Na4VF7 (P1)

The starting structure is that of Li4VF7 (F-43m), with Li replaced by Na.

Method
VASP relaxed the atoms and the lattice in PBE+U, with PBE PAW potentials (F, Na_pv, V_pv), a 520 eV cutoff, Gaussian smearing of 0.05 eV, U = 3.25 eV on V d and 4×4×4 k-points along the computed cell's own vectors. r2SCAN was run once at that geometry, with no U, from the same starting spins. The spins are collinear and spin–orbit coupling is left out, so no moment has an orbital part. An atom's moment is the part within a sphere round it, so the atoms' moments needn't add up to the cell's. In a test, such moments on V to Ni lay typically 0.2 to 0.4 μB from measured ordered moments. In a test, a search of spin orders like the one below ended with antiparallel spins for three in four known antiferromagnets, and with parallel ones for seven in eight ferromagnets.

Computing times, on virtual CPUs of a shared Intel Xeon server
Method | k-points | Work | Runs | Total CPU time
PBE+U (VASP) | 4×4×4 | 1 cell of 12 atoms, relaxed | 14 | 12 h
r2SCAN (VASP) | 4×4×4 | 1 cell of 12 atoms, fixed geometry | 1 | 6.3 h
A total includes any relaxation, mostly from another method's geometry, and further runs for band edges, spin states, other properties or references, whose cells and meshes can differ.

The relaxed crystal lies within 0.1 Å of the higher symmetry F-43m. In a test of crystals so near a higher symmetry, about one in twenty had stopped over 1 meV per atom short of its minimum. The PBE+U formation energy is against the pure elements, each relaxed by the same method but with no U on V. It includes the fitted corrections of Wang et al. (2021) that the Materials Project uses: −0.462 eV for each F and −1.700 eV for each V. In a test on known compounds, such values lay typically 0.05 eV per atom from measured enthalpies, and over 0.18 in one case of ten. It doesn't show whether the crystal is stable against other compounds.

Results
Net spin moment of the 12-atom cell: PBE+U gives 2.00 μB, r2SCAN gives 2.00 μB
Formation energy: PBE+U gives −2.983 eV/atom
Volume: PBE+U gives 17.49 Å³ per atom

In PBE+U the state given has parallel spins, and a gap at the computed k-points. Its spins started with sizes of 3 μB on V. The crystal was first relaxed from a start with parallel spins, and two other patterns of signs were then tried at that geometry. The first state was taken further. The nearest other had antiparallel spins that cancel, and lay 2 meV per atom of V above it. So small a difference leaves the true order open. While the symmetry was kept, the lowest of these states had partly filled d levels and no gap. So it was relaxed again with no symmetry, which lets the d orbitals fill otherwise. That lowered it by 73 meV per atom, and gave the structure and values here. The orders weren't compared again. Any distortions of under 0.02 Å were then averaged out. The crystal started in the space group F-43m and ended in P1. That change may belong to this one state at 0 K, and need not be seen in a sample.

Structure
The crystal is triclinic (P1). Its 12-atom cell in POSCAR format:
Na4VF7
1.0
0.0051 4.7133 4.7098
4.7261 0.0002 4.7147
4.7262 4.7184 0.0001
F Na V
7 4 1
Direct
0.7085 0.2864 0.2871
0.2815 0.7137 0.2897
0.2838 0.2855 0.7177
0.2864 0.7124 0.7151
0.2477 0.2498 0.2509
0.7116 0.714 0.2849
0.7153 0.2855 0.7111
0.1187 0.124 0.1283
0.6258 0.1245 0.121
0.1223 0.6273 0.1253
0.1268 0.1223 0.6283
0.4977 0.4996 0.501

Spin moments in μB, in the same order of atoms:
PBE+U: 0.00 0.00 0.00 0.00 0.00 0.00 0.00 0.00 0.00 0.00 0.00 1.90
r2SCAN: 0.00 0.00 0.00 0.00 0.00 0.00 0.00 0.00 0.00 0.00 0.00 1.86